Crystal record: BaSrRhO3 (C2/m)

The starting structure is a calculated one from the Alexandria database (agm005029949).

How was it computed?
The geometry is from r2SCAN (our DFT code, 500 eV cutoff) under symmetry constraints. Single-point runs followed with the hybrid HSE06 (our DFT code). Values from PBEsol (our DFT code) and the machine-learned potential MACE-MPA-0 follow a separate relaxation.

Computing times, on virtual CPUs of a shared AMD EPYC server
Method | k-points | One run
r2SCAN (our DFT code) | 9×9×5 | 2.9 min on 1 CPU
r2SCAN (VASP) | 9×9×5 | not given
PBEsol (our DFT code) | 9×9×5 | 1.9 min on 1 CPU
r2SCAN+D3(BJ) (our DFT code) | 9×9×5 | 1.7 min on 1 CPU
HSE06 (our DFT code) | 9×9×5 | 3.1 min on 12 CPUs
HSE12s (our DFT code) | 9×9×5 | 3.5 min on 12 CPUs
MACE-MPA-0 | n/a | under 1 s on 1 CPU
PBEsol+DMFT (w2dynamics) | 10×10×6 | not given
One run is the wall time to compute the 12-atom cell from scratch, at fixed geometry with those k-points, plus any analysis of its bands, orbitals and charges, which differs between methods. DMFT's k-points and times are for primitive cells, which can have fewer atoms, and one run covers its bands and all the iterations of its loop.

HSE06 tends to make a metal's bands too wide and its moments too large, so a GGA is often nearer to measurement. The density of states is a broadened average over interpolated bands, and can be 20% or more from the value at the Fermi level itself.

Where are the atoms?
The crystal is monoclinic (C2/m). Its primitive cell in extended XYZ format, in Å:
12
Lattice="6.8605 -1.9304 -0.0008 6.8605 1.9304 -0.0008 -2.0804 0 7.2907" pbc="T T T"
O -1.513 0 5.313
O 13.154 0 1.976
O 3.316 0 4.78
O 8.325 0 2.509
O 4.303 0 1.366
O 7.338 0 5.923
Sr 0.871 0 4.173
Sr 10.77 0 3.116
Rh 6.302 0 1.955
Rh 5.339 0 5.334
Ba 1.83 0 0.544
Ba 9.811 0 6.745

What is known of its stability?
At 0 K, PBEsol finds no imaginary vibration at the zone centre.

What does the calculation predict?
Property | r2SCAN | HSE06 | PBEsol | MACE-MPA-0
Formation energy (eV/atom) | −2.237 | n/a | −2.100 | −2.113
Volume per atom (Å³) | 16.09 | n/a | 15.66 | 16.55
Bulk modulus (GPa) | n/a | n/a | 112 | 95
Density of states within 0.4 eV of E_F (states/eV per atom) | 0.38 | 0.27 | 0.39 | n/a
Shear modulus (GPa) | n/a | n/a | 59 | 45
Debye temperature from elasticity (K) | n/a | n/a | 394 | 347
Highest phonon at Γ (cm⁻¹) | n/a | n/a | 731 | 564

It has no band gap in r2SCAN, and the states at the Fermi level are mainly Rh d and O p. It has none in HSE06 or HSE12s either. Dynamical mean-field theory (PBEsol+DMFT in w2dynamics; U = 4.5 eV and J = 0.67 eV on Rh d; a static U of 8 eV on O p) describes the paramagnet at 600 K. Such results depend on U and J, and some true Mott insulators stay metals. The paramagnet is a Fermi liquid. It has a mass enhancement of 1.7 and no large unscreened d moment.